Relaxed structures: Zr3Ti3CoSe2

One point defect at a time was put into Zr3Ti3CoSe2: Se vacancy; Co-on-Zr antisite. The perfect cell has 27 atoms. Its lattice was held, and the atoms relaxed.

Zr3Ti3CoSe2 (P31m), relaxed in r2SCAN:
{"group": "P31m", "cell": {"a": 7.155, "c": 3.508}, "sites": [["Co", "1a", 0, 0, 0.0005], ["Se", "2b", "1/3", "2/3", 0.4999], ["Ti", "3c", 0, 0.7623, 0.4999], ["Zr", "3c", 0, 0.4125, 0.9999]]}

Zr3Ti3CoSe2 (P31m), relaxed in PBEsol:
{"group": "P31m", "cell": {"a": 7.089, "c": 3.468}, "sites": [["Co", "1a", 0, 0, 0.0007], ["Se", "2b", "1/3", "2/3", 0.5], ["Ti", "3c", 0, 0.7604, 0.4998], ["Zr", "3c", 0, 0.4127, 0.9999]]}

A neutral Se vacancy in Zr3Ti3CoSe2 (P31m), 27-atom cell, relaxed in r2SCAN:
{"group": "R3", "cell": {"a": 12.392, "c": 10.523}, "sites": [["Co", "9b", 0.0043, 0.3373, 0.6671], ["Se", "3a", 0, 0, 0.4922], ["Se", "3a", 0, 0, 0.8396], ["Se", "9b", 0.0037, 0.6683, 0.5], ["Ti", "9b", 0.1538, 0.4043, 0.8376], ["Ti", "9b", 0.1596, 0.4128, 0.1638], ["Ti", "9b", 0.1602, 0.414, 0.4986], ["Zr", "9b", 0.0555, 0.8622, 0.0083], ["Zr", "9b", 0.0578, 0.8646, 0.6651], ["Zr", "9b", 0.059, 0.863, 0.3267]]}

A neutral Se vacancy in Zr3Ti3CoSe2 (P31m), 27-atom cell, relaxed in PBEsol:
{"group": "R3", "cell": {"a": 12.278, "c": 10.405}, "sites": [["Co", "9b", 0.0037, 0.3368, 0.6671], ["Se", "3a", 0, 0, 0.4929], ["Se", "3a", 0, 0, 0.8388], ["Se", "9b", 0.0032, 0.668, 0.5001], ["Ti", "9b", 0.1563, 0.4067, 0.8369], ["Ti", "9b", 0.1609, 0.4135, 0.1639], ["Ti", "9b", 0.1611, 0.4147, 0.499], ["Zr", "9b", 0.0555, 0.8621, 0.0066], ["Zr", "9b", 0.0576, 0.8643, 0.6653], ["Zr", "9b", 0.059, 0.8628, 0.3282]]}

A neutral Co-on-Zr antisite in Zr3Ti3CoSe2 (P31m), 27-atom cell, relaxed in r2SCAN:
27
Lattice="7.1545 0 3.5077 -3.5773 6.196 3.5077 -3.5773 -6.196 3.5077" pbc="T T T"
Ti -0.816 -1.505 1.743
Ti 1.711 -0.046 1.743
Ti -0.844 1.461 1.679
Zr -1.979 -3.677 3.535
Zr 1.521 -2.635 3.511
Zr -2.922 -0.06 3.496
Co 0.034 -0.059 3.508
Zr 4.174 -0.125 3.535
Zr 1.513 2.5 3.496
Zr -2.088 3.617 3.468
Se -3.556 -2.134 5.227
Ti -0.851 1.473 5.162
Se -3.544 2.027 5.24
Se 3.626 2.013 5.227
Se 0.017 4.082 5.24
Se 0.063 -4.196 5.304
Se 3.602 -2.152 5.304
Ti -0.779 -1.492 5.369
Ti 1.682 -0.071 5.369
Ti 2.692 -4.664 5.466
Co 3.569 -6.183 7.007
Co 1.058 -1.833 6.988
Zr -2.95 -0.061 6.991
Zr 1.528 2.524 6.991
Co -0.167 0.289 7.083
Ti -0.831 -1.47 8.684
Ti 1.689 -0.016 8.684

A neutral Co-on-Zr antisite in Zr3Ti3CoSe2 (P31m), 27-atom cell, relaxed in PBEsol:
27
Lattice="7.0886 0 3.4683 -3.5443 6.1389 3.4683 -3.5443 -6.1389 3.4683" pbc="T T T"
Ti -0.859 1.487 1.615
Ti -0.817 -1.49 1.709
Ti 1.699 -0.037 1.709
Zr -2.064 3.575 3.429
Zr -1.954 -3.629 3.492
Zr 1.496 -2.591 3.479
Zr 4.12 -0.123 3.492
Zr -2.881 -0.044 3.454
Co 0.026 -0.044 3.462
Zr 1.478 2.473 3.454
Ti -0.844 1.462 5.142
Se -3.521 -2.103 5.161
Se -3.505 2.013 5.185
Se 3.582 1.998 5.161
Se 0.009 4.042 5.185
Se 0.055 -4.148 5.253
Se 3.565 -2.121 5.253
Ti -0.772 -1.492 5.322
Ti 1.678 -0.077 5.322
Ti 2.645 -4.581 5.418
Co 1.093 -1.893 6.877
Zr -2.926 -0.057 6.92
Zr 1.513 2.506 6.92
Co -0.136 0.236 7.032
Ti -0.829 -1.482 8.589
Ti 1.698 -0.023 8.589
Co -0.004 0.008 10.376
